Relaxed structures: Cs2SnCl3Br

In Cs2SnCl3Br, every Sn atom was replaced by Cu or Ge. Each began in the structure of Cs2SnCl3Br, and the atoms and the lattice relaxed within its symmetry.

Cs2SnCl3Br (I4mm), relaxed in PBEsol (VASP):
{"group": "I4mm", "cell": {"a": 5.498, "c": 17.477}, "sites": [["Br", "2a", 0, 0, 0.1968], ["Cl", "2a", 0, 0, 0.5241], ["Cl", "4b", 0, 0.5, 0.3647], ["Cs", "2a", 0, 0, 0.7209], ["Cs", "2a", 0, 0, 0.998], ["Sn", "2a", 0, 0, 0.367]]}

Cs2SnCl3Br (I4mm), relaxed in r2SCAN+D3(BJ) (VASP):
{"group": "I4mm", "cell": {"a": 5.514, "c": 17.646}, "sites": [["Br", "2a", 0, 0, 0.1965], ["Cl", "2a", 0, 0, 0.5236], ["Cl", "4b", 0, 0.5, 0.3647], ["Cs", "2a", 0, 0, 0.7209], ["Cs", "2a", 0, 0, 0.9985], ["Sn", "2a", 0, 0, 0.3672]]}

Cs2SnCl3Br (I4mm), relaxed in LDA (SIESTA):
{"group": "I4mm", "cell": {"a": 5.392, "c": 17.026}, "sites": [["Br", "2a", 0, 0, 0.1955], ["Cl", "2a", 0, 0, 0.5277], ["Cl", "4b", 0, 0.5, 0.3634], ["Cs", "2a", 0, 0, 0.7221], ["Cs", "2a", 0, 0, 0.9971], ["Sn", "2a", 0, 0, 0.3669]]}

Cs2CuCl3Br (I4mm), unstable to distortion according to a learned potential, relaxed in r2SCAN (VASP):
{"group": "I4mm", "cell": {"a": 5.12, "c": 16.774}, "sites": [["Br", "2a", 0, 0, 0.2176], ["Cl", "2a", 0, 0, 0.5034], ["Cl", "4b", 0, 0.5, 0.3633], ["Cs", "2a", 0, 0, 0.0008], ["Cs", "2a", 0, 0, 0.7222], ["Cu", "2a", 0, 0, 0.3654]]}

Cs2CuCl3Br (I4mm), unstable to distortion according to a learned potential, relaxed in PBEsol (VASP):
{"group": "I4mm", "cell": {"a": 5.035, "c": 16.561}, "sites": [["Br", "2a", 0, 0, 0.2171], ["Cl", "2a", 0, 0, 0.5041], ["Cl", "4b", 0, 0.5, 0.3631], ["Cs", "2a", 0, 0, 0.0005], ["Cs", "2a", 0, 0, 0.7226], ["Cu", "2a", 0, 0, 0.3655]]}

Cs2CuCl3Br (I4mm), unstable to distortion according to a learned potential, relaxed in r2SCAN+D3(BJ) (VASP):
{"group": "I4mm", "cell": {"a": 5.067, "c": 16.652}, "sites": [["Br", "2a", 0, 0, 0.2162], ["Cl", "2a", 0, 0, 0.5052], ["Cl", "4b", 0, 0.5, 0.3633], ["Cs", "2a", 0, 0, 0.002], ["Cs", "2a", 0, 0, 0.7205], ["Cu", "2a", 0, 0, 0.3656]]}

Cs2CuCl3Br (I4mm), unstable to distortion according to a learned potential, relaxed in LDA (SIESTA):
{"group": "I4mm", "cell": {"a": 4.919, "c": 16.231}, "sites": [["Br", "2a", 0, 0, 0.2136], ["Cl", "2a", 0, 0, 0.5084], ["Cl", "4b", 0, 0.5, 0.363], ["Cs", "2a", 0, 0, 0.0014], ["Cs", "2a", 0, 0, 0.7207], ["Cu", "2a", 0, 0, 0.366]]}

Cs2GeCl3Br (I4mm), unstable to distortion according to a learned potential, relaxed in PBEsol (VASP):
{"group": "I4mm", "cell": {"a": 5.227, "c": 17.355}, "sites": [["Br", "2a", 0, 0, 0.2024], ["Cl", "2a", 0, 0, 0.5154], ["Cl", "4b", 0, 0.5, 0.3646], ["Cs", "2a", 0, 0, 0.0004], ["Cs", "2a", 0, 0, 0.7214], ["Ge", "2a", 0, 0, 0.3673]]}

Cs2GeCl3Br (I4mm), unstable to distortion according to a learned potential, relaxed in r2SCAN+D3(BJ) (VASP):
{"group": "I4mm", "cell": {"a": 5.252, "c": 17.509}, "sites": [["Br", "2a", 0, 0, 0.2012], ["Cl", "2a", 0, 0, 0.5146], ["Cl", "4b", 0, 0.5, 0.365], ["Cs", "2a", 0, 0, 0.0009], ["Cs", "2a", 0, 0, 0.7209], ["Ge", "2a", 0, 0, 0.3684]]}

Cs2GeCl3Br (I4mm), unstable to distortion according to a learned potential, relaxed in LDA (SIESTA):
{"group": "I4mm", "cell": {"a": 5.137, "c": 16.911}, "sites": [["Br", "2a", 0, 0, 0.2014], ["Cl", "2a", 0, 0, 0.52], ["Cl", "4b", 0, 0.5, 0.3636], ["Cs", "2a", 0, 0, 0.0003], ["Cs", "2a", 0, 0, 0.7203], ["Ge", "2a", 0, 0, 0.3669]]}

Cs2GeCl3Br (I4mm), held on the lattice of Cs2SnCl3Br, relaxed in r2SCAN (VASP):
{"group": "I4mm", "cell": {"a": 5.546, "c": 17.785}, "sites": [["Br", "2a", 0, 0, 0.2001], ["Cl", "2a", 0, 0, 0.5078], ["Cl", "4b", 0, 0.5, 0.3669], ["Cs", "2a", 0, 0, 0.7276], ["Cs", "2a", 0, 0, 0.9971], ["Ge", "2a", 0, 0, 0.3696]]}

Cs2GeCl3Br (I4mm), held on the lattice of Cs2SnCl3Br, relaxed in PBEsol (VASP):
{"group": "I4mm", "cell": {"a": 5.493, "c": 17.482}, "sites": [["Br", "2a", 0, 0, 0.2028], ["Cl", "2a", 0, 0, 0.511], ["Cl", "4b", 0, 0.5, 0.3656], ["Cs", "2a", 0, 0, 0.7269], ["Cs", "2a", 0, 0, 0.9966], ["Ge", "2a", 0, 0, 0.3677]]}

Cs2GeCl3Br (I4mm), held on the lattice of Cs2SnCl3Br, relaxed in r2SCAN+D3(BJ) (VASP):
{"group": "I4mm", "cell": {"a": 5.51, "c": 17.651}, "sites": [["Br", "2a", 0, 0, 0.2006], ["Cl", "2a", 0, 0, 0.5097], ["Cl", "4b", 0, 0.5, 0.3665], ["Cs", "2a", 0, 0, 0.7261], ["Cs", "2a", 0, 0, 0.9975], ["Ge", "2a", 0, 0, 0.3692]]}

Cs2GeCl3Br (I4mm), held on the lattice of Cs2SnCl3Br, relaxed in LDA (SIESTA):
{"group": "I4mm", "cell": {"a": 5.388, "c": 17.032}, "sites": [["Br", "2a", 0, 0, 0.2023], ["Cl", "2a", 0, 0, 0.5173], ["Cl", "4b", 0, 0.5, 0.3645], ["Cs", "2a", 0, 0, 0.7235], ["Cs", "2a", 0, 0, 0.9969], ["Ge", "2a", 0, 0, 0.3671]]}
